Relaxed structures: Ca5Pd2Ge

In Ca5Pd2Ge, one Pd atom in 8 was replaced by Ni or Cu. All runs used one cell of 32 atoms, in which the atoms and the lattice relaxed.

Ca5Pd2Ge (Fmmm), relaxed in r2SCAN:
{"group": "Fmmm", "cell": {"a": 10.892, "b": 10.941, "c": 14.263}, "sites": [["Ca", "8e", 0.25, 0.25, 0], ["Ca", "16m", 0, 0.1731, 0.3587], ["Ca", "16n", 0.1733, 0, 0.1411], ["Ge", "8f", 0.25, 0.25, 0.25], ["Pd", "8g", 0.1231, 0, 0.5], ["Pd", "8h", 0, 0.123, 0]]}

Ca5Pd2Ge (Fmmm), relaxed in PBEsol:
{"group": "Fmmm", "cell": {"a": 10.806, "b": 10.834, "c": 14.091}, "sites": [["Ca", "8e", 0.25, 0.25, 0], ["Ca", "16m", 0, 0.1719, 0.3591], ["Ca", "16n", 0.172, 0, 0.1407], ["Ge", "8f", 0.25, 0.25, 0.25], ["Pd", "8g", 0.1241, 0, 0.5], ["Pd", "8h", 0, 0.1241, 0]]}

Ca5Pd2Ge (Fmmm), relaxed in r2SCAN+rVV10:
{"group": "Fmmm", "cell": {"a": 10.846, "b": 10.895, "c": 14.175}, "sites": [["Ca", "8e", 0.25, 0.25, 0], ["Ca", "16m", 0, 0.1727, 0.3583], ["Ca", "16n", 0.1729, 0, 0.1414], ["Ge", "8f", 0.25, 0.25, 0.25], ["Pd", "8g", 0.1233, 0, 0.5], ["Pd", "8h", 0, 0.1232, 0]]}

Ca5Pd2Ge (Fmmm), relaxed in HSE06:
{"group": "Fmmm", "cell": {"a": 10.954, "b": 11.029, "c": 14.384}, "sites": [["Ca", "8e", 0.25, 0.25, 0], ["Ca", "16m", 0, 0.1722, 0.3586], ["Ca", "16n", 0.1725, 0, 0.1411], ["Ge", "8f", 0.25, 0.25, 0.25], ["Pd", "8g", 0.1239, 0, 0.5], ["Pd", "8h", 0, 0.1237, 0]]}

Ca5Pd2Ge (Fmmm), relaxed in HSEsol:
{"group": "Fmmm", "cell": {"a": 10.836, "b": 10.903, "c": 14.205}, "sites": [["Ca", "8e", 0.25, 0.25, 0], ["Ca", "16m", 0, 0.1723, 0.3588], ["Ca", "16n", 0.1726, 0, 0.1409], ["Ge", "8f", 0.25, 0.25, 0.25], ["Pd", "8g", 0.1236, 0, 0.5], ["Pd", "8h", 0, 0.1235, 0]]}

Ni substituting for Pd in Ca5Pd2Ge (Fmmm), 1 in 8, relaxed in r2SCAN:
{"group": "Cmm2", "cell": {"a": 10.905, "b": 14.282, "c": 10.861}, "sites": [["Ca", "4d", 0.2487, 0.5, 0.0021], ["Ca", "4d", 0.2497, 0.5, 0.4982], ["Ca", "4e", 0, 0.1413, 0.4232], ["Ca", "4e", 0, 0.1415, 0.076], ["Ca", "4e", 0, 0.3592, 0.5757], ["Ca", "4e", 0, 0.361, 0.9278], ["Ca", "8f", 0.1726, 0.3583, 0.2489], ["Ca", "8f", 0.1738, 0.1409, 0.7503], ["Ge", "4c", 0.25, 0.25, 0.5007], ["Ge", "4c", 0.25, 0.25, 0.9988], ["Ni", "2b", 0, 0.5, 0.1357], ["Pd", "2a", 0, 0, 0.6266], ["Pd", "2a", 0, 0, 0.8735], ["Pd", "2b", 0, 0.5, 0.3636], ["Pd", "4d", 0.1228, 0, 0.2495], ["Pd", "4d", 0.1228, 0.5, 0.75]]}

Ni substituting for Pd in Ca5Pd2Ge (Fmmm), 1 in 8, relaxed in PBEsol:
{"group": "Cmm2", "cell": {"a": 10.805, "b": 14.111, "c": 10.763}, "sites": [["Ca", "4d", 0.2487, 0.5, 0.0018], ["Ca", "4d", 0.2498, 0.5, 0.4985], ["Ca", "4e", 0, 0.141, 0.4219], ["Ca", "4e", 0, 0.141, 0.0773], ["Ca", "4e", 0, 0.3595, 0.5771], ["Ca", "4e", 0, 0.3613, 0.9263], ["Ca", "8f", 0.1714, 0.3587, 0.2488], ["Ca", "8f", 0.1723, 0.1407, 0.7503], ["Ge", "4c", 0.25, 0.25, 0.5003], ["Ge", "4c", 0.25, 0.25, 0.9992], ["Ni", "2b", 0, 0.5, 0.1337], ["Pd", "2a", 0, 0, 0.6255], ["Pd", "2a", 0, 0, 0.8746], ["Pd", "2b", 0, 0.5, 0.3651], ["Pd", "4d", 0.1239, 0.5, 0.7501], ["Pd", "4d", 0.1239, 0, 0.2496]]}

Ni substituting for Pd in Ca5Pd2Ge (Fmmm), 1 in 8, relaxed in r2SCAN+rVV10:
{"group": "Cmm2", "cell": {"a": 10.858, "b": 14.194, "c": 10.816}, "sites": [["Ca", "4d", 0.2486, 0.5, 0.0021], ["Ca", "4d", 0.2497, 0.5, 0.4982], ["Ca", "4e", 0, 0.1417, 0.4228], ["Ca", "4e", 0, 0.1418, 0.0764], ["Ca", "4e", 0, 0.3589, 0.5761], ["Ca", "4e", 0, 0.3607, 0.9274], ["Ca", "8f", 0.1723, 0.358, 0.2489], ["Ca", "8f", 0.1734, 0.1412, 0.7503], ["Ge", "4c", 0.25, 0.25, 0.5006], ["Ge", "4c", 0.25, 0.25, 0.9988], ["Ni", "2b", 0, 0.5, 0.1355], ["Pd", "2a", 0, 0, 0.6264], ["Pd", "2a", 0, 0, 0.8738], ["Pd", "2b", 0, 0.5, 0.364], ["Pd", "4d", 0.123, 0, 0.2495], ["Pd", "4d", 0.1231, 0.5, 0.7499]]}

Ni substituting for Pd in Ca5Pd2Ge (Fmmm), 1 in 8, relaxed in HSE06:
{"group": "Cmm2", "cell": {"a": 10.961, "b": 14.395, "c": 10.954}, "sites": [["Ca", "4d", 0.2489, 0.5, 0.0019], ["Ca", "4d", 0.2498, 0.5, 0.4984], ["Ca", "4e", 0, 0.1415, 0.0771], ["Ca", "4e", 0, 0.1416, 0.4222], ["Ca", "4e", 0, 0.3592, 0.5766], ["Ca", "4e", 0, 0.361, 0.9269], ["Ca", "8f", 0.1715, 0.3585, 0.2489], ["Ca", "8f", 0.1729, 0.141, 0.7503], ["Ge", "4c", 0.25, 0.25, 0.501], ["Ge", "4c", 0.25, 0.25, 0.9987], ["Ni", "2b", 0, 0.5, 0.1333], ["Pd", "2a", 0, 0, 0.6258], ["Pd", "2a", 0, 0, 0.8741], ["Pd", "2b", 0, 0.5, 0.3646], ["Pd", "4d", 0.1237, 0.5, 0.7501], ["Pd", "4d", 0.1237, 0, 0.2496]]}

Ni substituting for Pd in Ca5Pd2Ge (Fmmm), 1 in 8, relaxed in HSEsol:
{"group": "Cmm2", "cell": {"a": 10.841, "b": 14.214, "c": 10.83}, "sites": [["Ca", "4d", 0.2489, 0.5, 0.0019], ["Ca", "4d", 0.2498, 0.5, 0.4984], ["Ca", "4e", 0, 0.1413, 0.0771], ["Ca", "4e", 0, 0.1414, 0.4222], ["Ca", "4e", 0, 0.3594, 0.5766], ["Ca", "4e", 0, 0.3612, 0.927], ["Ca", "8f", 0.1716, 0.3587, 0.2489], ["Ca", "8f", 0.1729, 0.1408, 0.7503], ["Ge", "4c", 0.25, 0.25, 0.501], ["Ge", "4c", 0.25, 0.25, 0.9988], ["Ni", "2b", 0, 0.5, 0.1334], ["Pd", "2a", 0, 0, 0.6261], ["Pd", "2a", 0, 0, 0.8739], ["Pd", "2b", 0, 0.5, 0.3642], ["Pd", "4d", 0.1234, 0.5, 0.7502], ["Pd", "4d", 0.1235, 0, 0.2497]]}

Cu substituting for Pd in Ca5Pd2Ge (Fmmm), 1 in 8, relaxed in r2SCAN:
{"group": "Cmm2", "cell": {"a": 10.922, "b": 14.319, "c": 10.884}, "sites": [["Ca", "4d", 0.2482, 0, 0.0003], ["Ca", "4d", 0.2498, 0, 0.4991], ["Ca", "4e", 0, 0.1409, 0.4238], ["Ca", "4e", 0, 0.1419, 0.077], ["Ca", "4e", 0, 0.3581, 0.9221], ["Ca", "4e", 0, 0.359, 0.5748], ["Ca", "8f", 0.1736, 0.1412, 0.7499], ["Ca", "8f", 0.1749, 0.3574, 0.2515], ["Cu", "2b", 0, 0.5, 0.1341], ["Ge", "4c", 0.25, 0.25, 0.501], ["Ge", "4c", 0.25, 0.25, 0.9996], ["Pd", "2a", 0, 0, 0.6271], ["Pd", "2a", 0, 0, 0.8738], ["Pd", "2b", 0, 0.5, 0.3639], ["Pd", "4d", 0.1227, 0.5, 0.7503], ["Pd", "4d", 0.1231, 0, 0.2497]]}

Cu substituting for Pd in Ca5Pd2Ge (Fmmm), 1 in 8, relaxed in PBEsol:
{"group": "Cmm2", "cell": {"a": 10.823, "b": 14.142, "c": 10.788}, "sites": [["Ca", "4d", 0.2482, 0, 0.0001], ["Ca", "4d", 0.2496, 0, 0.4994], ["Ca", "4e", 0, 0.1407, 0.4224], ["Ca", "4e", 0, 0.1415, 0.0783], ["Ca", "4e", 0, 0.3584, 0.9206], ["Ca", "4e", 0, 0.3595, 0.5762], ["Ca", "8f", 0.1722, 0.1409, 0.7499], ["Ca", "8f", 0.1737, 0.3578, 0.2516], ["Cu", "2b", 0, 0.5, 0.1324], ["Ge", "4c", 0.25, 0.25, 0.5009], ["Ge", "4c", 0.25, 0.25, 0.9999], ["Pd", "2a", 0, 0, 0.626], ["Pd", "2a", 0, 0, 0.8748], ["Pd", "2b", 0, 0.5, 0.3653], ["Pd", "4d", 0.1239, 0.5, 0.7503], ["Pd", "4d", 0.1242, 0, 0.2497]]}

Cu substituting for Pd in Ca5Pd2Ge (Fmmm), 1 in 8, relaxed in r2SCAN+rVV10:
{"group": "Cmm2", "cell": {"a": 10.875, "b": 14.229, "c": 10.84}, "sites": [["Ca", "4d", 0.2483, 0, 0.0003], ["Ca", "4d", 0.2498, 0, 0.4991], ["Ca", "4e", 0, 0.1413, 0.4235], ["Ca", "4e", 0, 0.1422, 0.0773], ["Ca", "4e", 0, 0.3579, 0.9218], ["Ca", "4e", 0, 0.3588, 0.5751], ["Ca", "8f", 0.1732, 0.1414, 0.75], ["Ca", "8f", 0.1745, 0.3571, 0.2515], ["Cu", "2b", 0, 0.5, 0.1337], ["Ge", "4c", 0.25, 0.25, 0.501], ["Ge", "4c", 0.25, 0.25, 0.9996], ["Pd", "2a", 0, 0, 0.6269], ["Pd", "2a", 0, 0, 0.874], ["Pd", "2b", 0, 0.5, 0.3642], ["Pd", "4d", 0.123, 0.5, 0.7502], ["Pd", "4d", 0.1233, 0, 0.2497]]}

Cu substituting for Pd in Ca5Pd2Ge (Fmmm), 1 in 8, relaxed in HSE06:
{"group": "Cmm2", "cell": {"a": 10.984, "b": 14.453, "c": 10.976}, "sites": [["Ca", "4d", 0.2474, 0, 0.9998], ["Ca", "4d", 0.2497, 0, 0.4993], ["Ca", "4e", 0, 0.141, 0.423], ["Ca", "4e", 0, 0.1421, 0.0781], ["Ca", "4e", 0, 0.3574, 0.92], ["Ca", "4e", 0, 0.359, 0.5753], ["Ca", "8f", 0.1728, 0.1412, 0.7497], ["Ca", "8f", 0.1744, 0.3571, 0.2522], ["Cu", "2b", 0, 0.5, 0.1333], ["Ge", "4c", 0.25, 0.25, 0.5014], ["Ge", "4c", 0.25, 0.25, 0.9995], ["Pd", "2a", 0, 0, 0.6263], ["Pd", "2a", 0, 0, 0.8743], ["Pd", "2b", 0, 0.5, 0.3654], ["Pd", "4d", 0.1235, 0.5, 0.7505], ["Pd", "4d", 0.124, 0, 0.2496]]}

Cu substituting for Pd in Ca5Pd2Ge (Fmmm), 1 in 8, relaxed in HSEsol:
{"group": "Cmm2", "cell": {"a": 10.865, "b": 14.271, "c": 10.851}, "sites": [["Ca", "4d", 0.2475, 0, 0.9999], ["Ca", "4d", 0.2497, 0, 0.4992], ["Ca", "4e", 0, 0.1408, 0.4231], ["Ca", "4e", 0, 0.1418, 0.078], ["Ca", "4e", 0, 0.3577, 0.9202], ["Ca", "4e", 0, 0.3593, 0.5752], ["Ca", "8f", 0.1729, 0.1409, 0.7498], ["Ca", "8f", 0.1745, 0.3574, 0.2522], ["Cu", "2b", 0, 0.5, 0.1334], ["Ge", "4c", 0.25, 0.25, 0.5016], ["Ge", "4c", 0.25, 0.25, 0.9994], ["Pd", "2a", 0, 0, 0.6266], ["Pd", "2a", 0, 0, 0.8742], ["Pd", "2b", 0, 0.5, 0.3649], ["Pd", "4d", 0.1233, 0.5, 0.7504], ["Pd", "4d", 0.1237, 0, 0.2497]]}
